Relaxed structures: CaLaCuSe2Te

One point defect at a time was put into CaLaCuSe2Te: Ca vacancy; Cu-on-Te antisite. The perfect cell has 36 atoms. Its lattice was held, and the atoms relaxed.

CaLaCuSe2Te (Cmcm), relaxed in r2SCAN:
{"group": "Cmcm", "cell": {"a": 4.166, "b": 13.665, "c": 11.773}, "sites": [["Ca", "4c", 0, 0.2195, 0.25], ["Cu", "4c", 0, 0.478, 0.75], ["La", "4a", 0, 0, 0], ["Se", "8f", 0, 0.3634, 0.5898], ["Te", "4c", 0, 0.098, 0.75]]}

CaLaCuSe2Te (Cmcm), relaxed in PBEsol:
{"group": "Cmcm", "cell": {"a": 4.116, "b": 13.439, "c": 11.577}, "sites": [["Ca", "4c", 0, 0.2196, 0.25], ["Cu", "4c", 0, 0.4768, 0.75], ["La", "4a", 0, 0, 0], ["Se", "8f", 0, 0.3612, 0.5883], ["Te", "4c", 0, 0.0979, 0.75]]}

A neutral Ca vacancy in CaLaCuSe2Te (Cmcm), 36-atom cell, relaxed in r2SCAN:
{"group": "Amm2", "cell": {"a": 11.773, "b": 12.499, "c": 13.665}, "sites": [["Ca", "2b", 0.5, 0, 0.1189], ["Ca", "4d", 0, 0.169, 0.0499], ["Ca", "4e", 0.5, 0.1695, 0.6148], ["Cu", "2a", 0, 0, 0.8485], ["Cu", "2b", 0.5, 0, 0.8087], ["Cu", "4d", 0, 0.1705, 0.358], ["Cu", "4e", 0.5, 0.167, 0.3136], ["La", "4c", 0.2446, 0, 0.3439], ["La", "8f", 0.2484, 0.1658, 0.8302], ["Se", "4c", 0.1577, 0, 0.9671], ["Se", "4c", 0.342, 0, 0.6935], ["Se", "8f", 0.1621, 0.1747, 0.4684], ["Se", "8f", 0.3402, 0.1636, 0.1993], ["Te", "2a", 0, 0, 0.2387], ["Te", "2b", 0.5, 0, 0.4326], ["Te", "4d", 0, 0.1679, 0.7334], ["Te", "4e", 0.5, 0.1646, 0.9299]]}

A neutral Ca vacancy in CaLaCuSe2Te (Cmcm), 36-atom cell, relaxed in PBEsol:
{"group": "Amm2", "cell": {"a": 11.577, "b": 12.347, "c": 13.439}, "sites": [["Ca", "2b", 0.5, 0, 0.1185], ["Ca", "4d", 0, 0.168, 0.0507], ["Ca", "4e", 0.5, 0.1698, 0.6147], ["Cu", "2a", 0, 0, 0.8508], ["Cu", "2b", 0.5, 0, 0.8071], ["Cu", "4d", 0, 0.1718, 0.3581], ["Cu", "4e", 0.5, 0.1669, 0.3123], ["La", "4c", 0.2447, 0, 0.3439], ["La", "8f", 0.248, 0.166, 0.8303], ["Se", "4c", 0.1594, 0, 0.9696], ["Se", "4c", 0.3403, 0, 0.6914], ["Se", "8f", 0.1625, 0.174, 0.471], ["Se", "8f", 0.3384, 0.1634, 0.1972], ["Te", "2a", 0, 0, 0.2389], ["Te", "2b", 0.5, 0, 0.4328], ["Te", "4d", 0, 0.1663, 0.7321], ["Te", "4e", 0.5, 0.1646, 0.9297]]}

A neutral Cu-on-Te antisite in CaLaCuSe2Te (Cmcm), 36-atom cell, relaxed in r2SCAN:
{"group": "Amm2", "cell": {"a": 11.773, "b": 12.499, "c": 13.665}, "sites": [["Ca", "2a", 0, 0, 0.5458], ["Ca", "2b", 0.5, 0, 0.1155], ["Ca", "4d", 0, 0.1702, 0.0618], ["Ca", "4e", 0.5, 0.1649, 0.6126], ["Cu", "2a", 0, 0, 0.2516], ["Cu", "2a", 0, 0, 0.8653], ["Cu", "2b", 0.5, 0, 0.8116], ["Cu", "4d", 0, 0.1648, 0.3411], ["Cu", "4e", 0.5, 0.1684, 0.3101], ["La", "4c", 0.2424, 0, 0.3256], ["La", "8f", 0.2494, 0.1657, 0.8357], ["Se", "4c", 0.1591, 0, 0.9802], ["Se", "4c", 0.3394, 0, 0.6977], ["Se", "8f", 0.1565, 0.166, 0.4655], ["Se", "8f", 0.3389, 0.1693, 0.196], ["Te", "2b", 0.5, 0, 0.426], ["Te", "4d", 0, 0.1591, 0.737], ["Te", "4e", 0.5, 0.1664, 0.9319]]}

A neutral Cu-on-Te antisite in CaLaCuSe2Te (Cmcm), 36-atom cell, relaxed in PBEsol:
{"group": "Amm2", "cell": {"a": 11.577, "b": 12.347, "c": 13.439}, "sites": [["Ca", "2a", 0, 0, 0.5451], ["Ca", "2b", 0.5, 0, 0.1143], ["Ca", "4d", 0, 0.1693, 0.0597], ["Ca", "4e", 0.5, 0.1651, 0.6133], ["Cu", "2a", 0, 0, 0.2542], ["Cu", "2a", 0, 0, 0.8648], ["Cu", "2b", 0.5, 0, 0.8105], ["Cu", "4d", 0, 0.1679, 0.3473], ["Cu", "4e", 0.5, 0.1681, 0.3087], ["La", "4c", 0.2464, 0, 0.3266], ["La", "8f", 0.2496, 0.1656, 0.8351], ["Se", "4c", 0.1603, 0, 0.9811], ["Se", "4c", 0.3384, 0, 0.6949], ["Se", "8f", 0.1587, 0.1658, 0.4681], ["Se", "8f", 0.3379, 0.1688, 0.1934], ["Te", "2b", 0.5, 0, 0.4262], ["Te", "4d", 0, 0.1609, 0.7365], ["Te", "4e", 0.5, 0.1668, 0.9313]]}
